Relaxed structures: AgBC4N4

A uniaxial stress strained AgBC4N4 along [001]. Positive strain is tensile. The atoms and the rest of the lattice relaxed, so that the only stress is the imposed one.

AgBC4N4 (P-43m), relaxed in HSE06 (VASP):
{"group": "P-43m", "cell": {"a": 5.783}, "sites": [["Ag", "1a", 0, 0, 0], ["B", "1b", 0.5, 0.5, 0.5], ["C", "4e", 0.3419, 0.3419, 0.3419], ["N", "4e", 0.227, 0.227, 0.227]]}

AgBC4N4 (P-43m), relaxed in r2SCAN (VASP):
{"group": "P-43m", "cell": {"a": 5.737}, "sites": [["Ag", "1a", 0, 0, 0], ["B", "1b", 0.5, 0.5, 0.5], ["C", "4e", 0.3408, 0.3408, 0.3408], ["N", "4e", 0.2245, 0.2245, 0.2245]]}

AgBC4N4 (P-43m), -1.6% uniaxial strain along [001], relaxed in HSE06 (VASP):
{"group": "P-42m", "cell": {"a": 5.826, "c": 5.691}, "sites": [["Ag", "1a", 0, 0, 0], ["B", "1b", 0.5, 0.5, 0.5], ["C", "4n", 0.3427, 0.3427, 0.3402], ["N", "4n", 0.2277, 0.2277, 0.2254]]}

AgBC4N4 (P-43m), -1.6% uniaxial strain along [001], relaxed in PBEsol (VASP):
{"group": "P-42m", "cell": {"a": 5.728, "c": 5.594}, "sites": [["Ag", "1a", 0, 0, 0], ["B", "1b", 0.5, 0.5, 0.5], ["C", "4n", 0.3402, 0.3402, 0.3379], ["N", "4n", 0.2219, 0.2219, 0.2206]]}

AgBC4N4 (P-43m), -1.6% uniaxial strain along [001], relaxed in r2SCAN (VASP):
{"group": "P-42m", "cell": {"a": 5.781, "c": 5.645}, "sites": [["Ag", "1a", 0, 0, 0], ["B", "1b", 0.5, 0.5, 0.5], ["C", "4n", 0.3415, 0.3415, 0.3391], ["N", "4n", 0.2249, 0.2249, 0.2235]]}

AgBC4N4 (P-43m), -0.8% uniaxial strain along [001], relaxed in HSE06 (VASP):
{"group": "P-42m", "cell": {"a": 5.805, "c": 5.737}, "sites": [["Ag", "1a", 0, 0, 0], ["B", "1b", 0.5, 0.5, 0.5], ["C", "4n", 0.3423, 0.3423, 0.3411], ["N", "4n", 0.2274, 0.2274, 0.2263]]}

AgBC4N4 (P-43m), -0.8% uniaxial strain along [001], relaxed in PBEsol (VASP):
{"group": "P-42m", "cell": {"a": 5.706, "c": 5.64}, "sites": [["Ag", "1a", 0, 0, 0], ["B", "1b", 0.5, 0.5, 0.5], ["C", "4n", 0.3399, 0.3399, 0.3388], ["N", "4n", 0.2216, 0.2216, 0.2213]]}

AgBC4N4 (P-43m), -0.8% uniaxial strain along [001], relaxed in r2SCAN (VASP):
{"group": "P-42m", "cell": {"a": 5.759, "c": 5.691}, "sites": [["Ag", "1a", 0, 0, 0], ["B", "1b", 0.5, 0.5, 0.5], ["C", "4n", 0.3411, 0.3411, 0.3401], ["N", "4n", 0.2244, 0.2244, 0.2246]]}

AgBC4N4 (P-43m), +0.8% uniaxial strain along [001], relaxed in HSE06 (VASP):
{"group": "P-42m", "cell": {"a": 5.761, "c": 5.83}, "sites": [["Ag", "1a", 0, 0, 0], ["B", "1b", 0.5, 0.5, 0.5], ["C", "4n", 0.3415, 0.3415, 0.3428], ["N", "4n", 0.2267, 0.2267, 0.2278]]}

AgBC4N4 (P-43m), +0.8% uniaxial strain along [001], relaxed in PBEsol (VASP):
{"group": "P-42m", "cell": {"a": 5.664, "c": 5.731}, "sites": [["Ag", "1a", 0, 0, 0], ["B", "1b", 0.5, 0.5, 0.5], ["C", "4n", 0.3391, 0.3391, 0.3403], ["N", "4n", 0.2213, 0.2213, 0.222]]}

AgBC4N4 (P-43m), +0.8% uniaxial strain along [001], relaxed in r2SCAN (VASP):
{"group": "P-42m", "cell": {"a": 5.715, "c": 5.783}, "sites": [["Ag", "1a", 0, 0, 0], ["B", "1b", 0.5, 0.5, 0.5], ["C", "4n", 0.3401, 0.3401, 0.342], ["N", "4n", 0.2234, 0.2234, 0.2267]]}

AgBC4N4 (P-43m), +1.6% uniaxial strain along [001], relaxed in HSE06 (VASP):
{"group": "P-42m", "cell": {"a": 5.739, "c": 5.876}, "sites": [["Ag", "1a", 0, 0, 0], ["B", "1b", 0.5, 0.5, 0.5], ["C", "4n", 0.3411, 0.3411, 0.3436], ["N", "4n", 0.2263, 0.2263, 0.2286]]}

AgBC4N4 (P-43m), +1.6% uniaxial strain along [001], relaxed in PBEsol (VASP):
{"group": "P-42m", "cell": {"a": 5.642, "c": 5.776}, "sites": [["Ag", "1a", 0, 0, 0], ["B", "1b", 0.5, 0.5, 0.5], ["C", "4n", 0.3387, 0.3387, 0.3411], ["N", "4n", 0.2211, 0.2211, 0.2226]]}

AgBC4N4 (P-43m), +1.6% uniaxial strain along [001], relaxed in r2SCAN (VASP):
{"group": "P-42m", "cell": {"a": 5.692, "c": 5.829}, "sites": [["Ag", "1a", 0, 0, 0], ["B", "1b", 0.5, 0.5, 0.5], ["C", "4n", 0.3399, 0.3399, 0.3424], ["N", "4n", 0.2238, 0.2238, 0.2257]]}

AgBC4N4 (P-43m), +1.6% uniaxial strain along [001], other dimensions held, relaxed in HSE06 (VASP):
{"group": "P-42m", "cell": {"a": 5.783, "c": 5.876}, "sites": [["Ag", "1a", 0, 0, 0], ["B", "1b", 0.5, 0.5, 0.5], ["C", "4n", 0.3418, 0.3418, 0.3436], ["N", "4n", 0.2274, 0.2274, 0.2294]]}

AgBC4N4 (P-43m), +1.6% uniaxial strain along [001], other dimensions held, relaxed in PBEsol (VASP):
{"group": "P-42m", "cell": {"a": 5.685, "c": 5.776}, "sites": [["Ag", "1a", 0, 0, 0], ["B", "1b", 0.5, 0.5, 0.5], ["C", "4n", 0.3393, 0.3393, 0.3409], ["N", "4n", 0.2221, 0.2221, 0.2232]]}

AgBC4N4 (P-43m), +1.6% uniaxial strain along [001], other dimensions held, relaxed in r2SCAN (VASP):
{"group": "P-42m", "cell": {"a": 5.737, "c": 5.829}, "sites": [["Ag", "1a", 0, 0, 0], ["B", "1b", 0.5, 0.5, 0.5], ["C", "4n", 0.3406, 0.3406, 0.3422], ["N", "4n", 0.2251, 0.2251, 0.2261]]}
